Relaxed structures: GaAlNAs

Films of GaAlNAs were cut with (100) or (110) faces. Each has the bulk's composition, and bare surfaces. Indices refer to the conventional cell of the ordered crystal (Pmn21). The in-plane lattice was held at the bulk's, and all atoms relaxed.

GaAlNAs (Pmn21), relaxed in PBEsol:
{"group": "Pmn2_1", "cell": {"a": 3.474, "b": 7.339, "c": 4.856}, "sites": [["Al", "2a", 0, 0.5815, 0.0528], ["As", "2a", 0, 0.8573, 0.7646], ["Ga", "2a", 0, 0.1689, 0.932], ["N", "2a", 0, 0.4126, 0.7506]]}

The (100) surface of GaAlNAs (Pmn21), 13.9 Å film, relaxed in PBEsol:
32
Lattice="7.3393 0 0 0 4.8563 0 0 0 25.1611" pbc="T T F"
As 6.273 3.567 5.856
Ga 1.21 4.223 6.656
N 3.015 3.736 6.917
Al 4.466 4.81 7.042
As 0.983 1.336 7.978
Ga 6.087 2.307 7.98
N 4.401 1.267 8.406
Al 3.053 2.633 8.398
As 6.326 3.731 9.891
Ga 1.247 4.651 9.867
Al 4.32 0.271 10.078
N 3.009 3.696 10.062
As 1.032 1.303 11.689
N 4.325 1.277 11.739
Ga 6.109 2.177 11.681
Al 3.037 2.721 11.737
Al 4.302 0.293 13.424
N 3.014 3.705 13.422
As 6.308 3.731 13.472
Ga 1.23 4.605 13.48
N 4.33 1.267 15.099
Al 3.019 2.699 15.083
As 1.013 1.303 15.27
Ga 6.092 2.222 15.294
Al 4.287 0.205 16.763
N 2.938 3.695 16.755
As 6.356 3.764 17.183
Ga 1.253 4.735 17.181
Al 2.874 2.382 18.119
N 4.324 1.308 18.244
Ga 6.129 1.795 18.505
As 1.067 1.139 19.306

The (110) surface of GaAlNAs (Pmn21), 12.6 Å film, relaxed in PBEsol:
32
Lattice="4.8563 0 0 0 8.1199 0 0 0 24.8876" pbc="T T F"
As 3.149 7.84 5.318
Ga 4.513 0.116 7.135
Al 2.598 6.395 7.12
N 1.311 5.202 7.602
Ga 1.901 3.523 8.107
As 1.27 1.194 8.566
N 3.735 6.926 8.563
Al 0.28 5.811 9.008
As 3.783 3.781 9.529
Al 2.714 7.635 9.939
Ga 4.681 1.759 10.474
N 1.296 6.486 10.521
Ga 2.262 4.841 11.117
N 3.723 0.268 11.396
As 1.339 2.78 12.019
Al 0.295 7.209 11.985
Al 2.723 0.972 12.902
As 3.767 5.401 12.869
N 1.295 7.914 13.492
Ga 4.69 3.34 13.771
N 3.724 1.695 14.366
Ga 2.253 6.422 14.414
Al 0.286 0.546 14.949
As 1.355 4.4 15.358
Al 2.708 2.37 15.88
N 1.307 1.255 16.324
As 3.698 6.987 16.321
Ga 4.329 4.658 16.78
N 3.739 2.979 17.285
Al 0.17 1.786 17.768
Ga 2.085 8.065 17.753
As 0.721 0.341 19.569
